Relaxed structures: CrIrGa2

Films of CrIrGa2 with (110) faces were cut to different thicknesses. Each has the bulk's composition, and bare surfaces. The in-plane lattice was held at the bulk's, and all atoms relaxed.

The (110) surface of CrIrGa2 (Fm-3m), 4.3 Å film, spin-polarized, relaxed in PBEsol:
8
Lattice="4.2617 0 0 0 6.0269 0 0 0 15.1308" pbc="T T F"
Ga 0 1.4 6.306
Ga 0 4.627 6.306
Cr 2.131 3.013 6.537
Ir 2.131 0 6.726
Ir 0 3.013 8.405
Cr 0 0 8.594
Ga 2.131 1.613 8.825
Ga 2.131 4.413 8.825

The (110) surface of CrIrGa2 (Fm-3m), 6.4 Å film, spin-polarized, relaxed in PBEsol:
12
Lattice="4.2617 0 0 0 6.0269 0 0 0 17.2617" pbc="T T F"
Ga 0 1.46 6.319
Ga 0 4.567 6.319
Ir 2.131 0 6.649
Cr 2.131 3.013 6.55
Cr 0 0 8.631
Ga 2.131 1.538 8.631
Ir 0 3.013 8.631
Ga 2.131 4.489 8.631
Ir 2.131 0 10.613
Cr 2.131 3.013 10.711
Ga 0 1.46 10.942
Ga 0 4.567 10.942

The (110) surface of CrIrGa2 (Fm-3m), 8.5 Å film, spin-polarized, relaxed in PBEsol:
16
Lattice="4.2617 0 0 0 6.0269 0 0 0 19.3925" pbc="T T F"
Ga 0 1.474 6.282
Ga 0 4.553 6.282
Ir 2.131 0 6.647
Cr 2.131 3.013 6.562
Cr 0 0 8.587
Ga 2.131 1.528 8.65
Ga 2.131 4.499 8.65
Ir 0 3.013 8.687
Ir 2.131 0 10.706
Ga 0 1.486 10.743
Ga 0 4.541 10.743
Cr 2.131 3.013 10.806
Ir 0 3.013 12.745
Cr 0 0 12.831
Ga 2.131 1.54 13.111
Ga 2.131 4.487 13.111

The (110) surface of CrIrGa2 (Fm-3m), 10.7 Å film, spin-polarized, relaxed in PBEsol:
20
Lattice="4.2617 0 0 0 6.0269 0 0 0 21.5234" pbc="T T F"
Ga 0 1.469 6.266
Ga 0 4.558 6.266
Cr 2.131 3.013 6.551
Ir 2.131 0 6.651
Cr 0 0 8.603
Ga 2.131 1.525 8.638
Ga 2.131 4.502 8.638
Ir 0 3.013 8.705
Ir 2.131 0 10.762
Ga 0 1.494 10.762
Cr 2.131 3.013 10.762
Ga 0 4.532 10.762
Ir 0 3.013 12.818
Cr 0 0 12.921
Ga 2.131 1.525 12.886
Ga 2.131 4.502 12.886
Ir 2.131 0 14.873
Cr 2.131 3.013 14.972
Ga 0 1.469 15.257
Ga 0 4.558 15.257
